Relaxed structures: RhCo4Al5

In RhCo4Al5, one Rh atom in 4 was replaced by Ni, Cu or Ir. All runs used one cell of 40 atoms, in which the atoms and the lattice relaxed.

Ni substituting for Rh in RhCo4Al5 (P4/mmm), 1 in 4, spin-polarized, relaxed in r2SCAN (doubtful):
{"group": "I4/mmm", "cell": {"a": 5.734, "c": 28.425}, "sites": [["Al", "8f", 0.25, 0.25, 0.25], ["Al", "16m", 0.2483, 0.2483, 0.0542], ["Al", "16m", 0.25, 0.25, 0.3485], ["Co", "4e", 0, 0, 0.1023], ["Co", "4e", 0, 0, 0.2012], ["Co", "4e", 0, 0, 0.2994], ["Co", "4e", 0, 0, 0.3977], ["Co", "8g", 0, 0.5, 0.1023], ["Co", "8g", 0, 0.5, 0.2007], ["Ni", "2a", 0, 0, 0], ["Rh", "2b", 0, 0, 0.5], ["Rh", "4c", 0, 0.5, 0]]}

Ni substituting for Rh in RhCo4Al5 (P4/mmm), 1 in 4, spin-polarized, relaxed in PBEsol:
{"group": "I4/mmm", "cell": {"a": 5.694, "c": 28.573}, "sites": [["Al", "8f", 0.25, 0.25, 0.25], ["Al", "16m", 0.2476, 0.2476, 0.0539], ["Al", "16m", 0.2498, 0.2498, 0.3483], ["Co", "4e", 0, 0, 0.1029], ["Co", "4e", 0, 0, 0.2011], ["Co", "4e", 0, 0, 0.2993], ["Co", "4e", 0, 0, 0.3977], ["Co", "8g", 0, 0.5, 0.1023], ["Co", "8g", 0, 0.5, 0.2008], ["Ni", "2a", 0, 0, 0], ["Rh", "2b", 0, 0, 0.5], ["Rh", "4c", 0, 0.5, 0]]}

Cu substituting for Rh in RhCo4Al5 (P4/mmm), 1 in 4, relaxed in r2SCAN:
{"group": "I4/mmm", "cell": {"a": 5.68, "c": 28.892}, "sites": [["Al", "8f", 0.25, 0.25, 0.25], ["Al", "16m", 0.2488, 0.2488, 0.0547], ["Al", "16m", 0.2497, 0.2497, 0.1523], ["Co", "4e", 0, 0, 0.1042], ["Co", "4e", 0, 0, 0.2018], ["Co", "4e", 0, 0, 0.2992], ["Co", "4e", 0, 0, 0.397], ["Co", "8g", 0, 0.5, 0.103], ["Co", "8g", 0, 0.5, 0.2011], ["Cu", "2a", 0, 0, 0], ["Rh", "2b", 0, 0, 0.5], ["Rh", "4c", 0, 0.5, 0]]}

Cu substituting for Rh in RhCo4Al5 (P4/mmm), 1 in 4, relaxed in PBEsol:
{"group": "I4/mmm", "cell": {"a": 5.676, "c": 28.879}, "sites": [["Al", "8f", 0.25, 0.25, 0.25], ["Al", "16m", 0.2491, 0.2491, 0.0548], ["Al", "16m", 0.2498, 0.2498, 0.1523], ["Co", "4e", 0, 0, 0.104], ["Co", "4e", 0, 0, 0.2017], ["Co", "4e", 0, 0, 0.2991], ["Co", "4e", 0, 0, 0.3969], ["Co", "8g", 0, 0.5, 0.103], ["Co", "8g", 0, 0.5, 0.2011], ["Cu", "2a", 0, 0, 0], ["Rh", "2b", 0, 0, 0.5], ["Rh", "4c", 0, 0.5, 0]]}

Ir substituting for Rh in RhCo4Al5 (P4/mmm), 1 in 4, spin-polarized, relaxed in r2SCAN (doubtful):
{"group": "I4/mmm", "cell": {"a": 5.756, "c": 28.402}, "sites": [["Al", "8f", 0.25, 0.25, 0.25], ["Al", "16m", 0.2498, 0.2498, 0.4455], ["Al", "16m", 0.2498, 0.2498, 0.1518], ["Co", "4e", 0, 0, 0.1028], ["Co", "4e", 0, 0, 0.2011], ["Co", "4e", 0, 0, 0.2992], ["Co", "4e", 0, 0, 0.3972], ["Co", "8g", 0, 0.5, 0.103], ["Co", "8g", 0, 0.5, 0.2009], ["Ir", "2a", 0, 0, 0], ["Rh", "2b", 0, 0, 0.5], ["Rh", "4c", 0, 0.5, 0]]}

Ir substituting for Rh in RhCo4Al5 (P4/mmm), 1 in 4, spin-polarized, relaxed in PBEsol:
{"group": "I4/mmm", "cell": {"a": 5.723, "c": 28.492}, "sites": [["Al", "8f", 0.25, 0.25, 0.25], ["Al", "16m", 0.2496, 0.2496, 0.4456], ["Al", "16m", 0.2499, 0.2499, 0.152], ["Co", "4e", 0, 0, 0.1028], ["Co", "4e", 0, 0, 0.2009], ["Co", "4e", 0, 0, 0.2991], ["Co", "4e", 0, 0, 0.3971], ["Co", "8g", 0, 0.5, 0.103], ["Co", "8g", 0, 0.5, 0.201], ["Ir", "2a", 0, 0, 0], ["Rh", "2b", 0, 0, 0.5], ["Rh", "4c", 0, 0.5, 0]]}
